Relaxed structures: ScNbS4

In ScNbS4, a fraction x of the Sc atoms was replaced by In. Every composition used one cell of 12 atoms with 2 of these sites, and the atoms and the lattice relaxed.

ScNbS4 (P2/c), relaxed in HSE06 (our DFT code):
{"group": "P2/c", "cell": {"a": 5.745, "b": 7.114, "c": 6.22, "beta": 91.3}, "sites": [["Nb", "2f", 0.5, 0.347, 0.25], ["S", "4g", 0.243, 0.123, 0.0958], ["S", "4g", 0.2711, 0.3903, 0.5688], ["Sc", "2e", 0, 0.1497, 0.75]]}

ScNbS4 (P2/c), relaxed in LDA (VASP):
{"group": "P2/c", "cell": {"a": 5.453, "b": 7.154, "c": 6.103, "beta": 90.83}, "sites": [["Nb", "2f", 0.5, 0.3814, 0.25], ["S", "4g", 0.2392, 0.3894, 0.5697], ["S", "4g", 0.2592, 0.1283, 0.0864], ["Sc", "2e", 0, 0.1175, 0.75]]}

ScNbS4 (P2/c), relaxed in r2SCAN+D3(BJ)-ATM (our DFT code):
{"group": "P2/c", "cell": {"a": 5.67, "b": 7.147, "c": 6.221, "beta": 91.2}, "sites": [["Nb", "2f", 0.5, 0.3613, 0.25], ["S", "4g", 0.2483, 0.1264, 0.092], ["S", "4g", 0.2619, 0.3873, 0.5704], ["Sc", "2e", 0, 0.1351, 0.75]]}

ScNbS4 (P2/c), relaxed in optB88-vdW (CP2K):
{"group": "P2/c", "cell": {"a": 5.616, "b": 7.2, "c": 6.231, "beta": 91.1}, "sites": [["Nb", "2f", 0.5, 0.3701, 0.25], ["S", "4g", 0.2529, 0.1266, 0.0886], ["S", "4g", 0.2539, 0.3874, 0.5702], ["Sc", "2e", 0, 0.1262, 0.75]]}

ScInNb2S8 (P2), relaxed in PBEsol (our DFT code):
{"group": "P2", "cell": {"a": 5.57, "b": 7.192, "c": 6.168, "beta": 91.24}, "sites": [["In", "1b", 0, 0.1321, 0.5], ["Nb", "1c", 0.5, 0.3739, 0], ["Nb", "1d", 0.5, 0.6291, 0.5], ["S", "2e", 0.2465, 0.6066, 0.8169], ["S", "2e", 0.2485, 0.3985, 0.3149], ["S", "2e", 0.2618, 0.8708, 0.3324], ["S", "2e", 0.262, 0.1218, 0.848], ["Sc", "1a", 0, 0.8696, 0]]}

ScInNb2S8 (P2), relaxed in r2SCAN (our DFT code):
{"group": "P2", "cell": {"a": 5.733, "b": 7.217, "c": 6.245, "beta": 90.96}, "sites": [["In", "1b", 0, 0.1618, 0.5], ["Nb", "1c", 0.5, 0.3424, 0], ["Nb", "1d", 0.5, 0.6593, 0.5], ["S", "2e", 0.2466, 0.8776, 0.3403], ["S", "2e", 0.2467, 0.117, 0.8511], ["S", "2e", 0.267, 0.604, 0.8176], ["S", "2e", 0.268, 0.3993, 0.3166], ["Sc", "1a", 0, 0.8404, 0]]}

ScInNb2S8 (P2), relaxed in LDA (VASP):
{"group": "P2", "cell": {"a": 5.481, "b": 7.164, "c": 6.128, "beta": 90.97}, "sites": [["In", "1b", 0, 0.1245, 0.5], ["Nb", "1c", 0.5, 0.3796, 0], ["Nb", "1d", 0.5, 0.6227, 0.5], ["S", "2e", 0.2361, 0.6063, 0.8164], ["S", "2e", 0.2381, 0.3996, 0.3141], ["S", "2e", 0.2681, 0.1208, 0.8446], ["S", "2e", 0.2688, 0.872, 0.3275], ["Sc", "1a", 0, 0.8757, 0]]}

ScInNb2S8 (P2), relaxed in r2SCAN+D3(BJ)-ATM (our DFT code):
{"group": "P2", "cell": {"a": 5.695, "b": 7.199, "c": 6.225, "beta": 90.92}, "sites": [["In", "1b", 0, 0.1592, 0.5], ["Nb", "1c", 0.5, 0.3448, 0], ["Nb", "1d", 0.5, 0.657, 0.5], ["S", "2e", 0.2485, 0.1167, 0.8503], ["S", "2e", 0.2485, 0.8781, 0.3394], ["S", "2e", 0.2639, 0.6035, 0.8175], ["S", "2e", 0.265, 0.3998, 0.3165], ["Sc", "1a", 0, 0.8427, 0]]}

ScInNb2S8 (P2), relaxed in optB88-vdW (CP2K):
{"group": "P2", "cell": {"a": 5.668, "b": 7.27, "c": 6.27, "beta": 90.85}, "sites": [["In", "1b", 0, 0.1541, 0.5], ["Nb", "1c", 0.5, 0.3507, 0], ["Nb", "1d", 0.5, 0.6522, 0.5], ["S", "2e", 0.2533, 0.1155, 0.8521], ["S", "2e", 0.2537, 0.8762, 0.3344], ["S", "2e", 0.2574, 0.6035, 0.8173], ["S", "2e", 0.2612, 0.4026, 0.315], ["Sc", "1a", 0, 0.8472, 0]]}

InNbS4 (P2/c), relaxed in PBEsol (our DFT code):
{"group": "P2/c", "cell": {"a": 5.581, "b": 7.27, "c": 6.182, "beta": 92.22}, "sites": [["In", "2e", 0, 0.1506, 0.75], ["Nb", "2f", 0.5, 0.3639, 0.25], ["S", "4g", 0.2492, 0.4058, 0.5599], ["S", "4g", 0.2612, 0.1206, 0.0928]]}

InNbS4 (P2/c), relaxed in r2SCAN (our DFT code):
{"group": "P2/c", "cell": {"a": 5.717, "b": 7.306, "c": 6.227, "beta": 91.43}, "sites": [["In", "2e", 0, 0.1686, 0.75], ["Nb", "2f", 0.5, 0.341, 0.25], ["S", "4g", 0.2488, 0.1186, 0.0959], ["S", "4g", 0.2657, 0.4046, 0.5636]]}

InNbS4 (P2/c), relaxed in LDA (VASP):
{"group": "P2/c", "cell": {"a": 5.498, "b": 7.227, "c": 6.158, "beta": 92.53}, "sites": [["In", "2e", 0, 0.1412, 0.75], ["Nb", "2f", 0.5, 0.3739, 0.25], ["S", "4g", 0.2387, 0.4049, 0.5577], ["S", "4g", 0.2685, 0.1198, 0.0884]]}

InNbS4 (P2/c), relaxed in r2SCAN+D3(BJ)-ATM (our DFT code):
{"group": "P2/c", "cell": {"a": 5.682, "b": 7.284, "c": 6.208, "beta": 91.37}, "sites": [["In", "2e", 0, 0.1667, 0.75], ["Nb", "2f", 0.5, 0.3426, 0.25], ["S", "4g", 0.2504, 0.118, 0.0952], ["S", "4g", 0.2631, 0.4051, 0.5636]]}
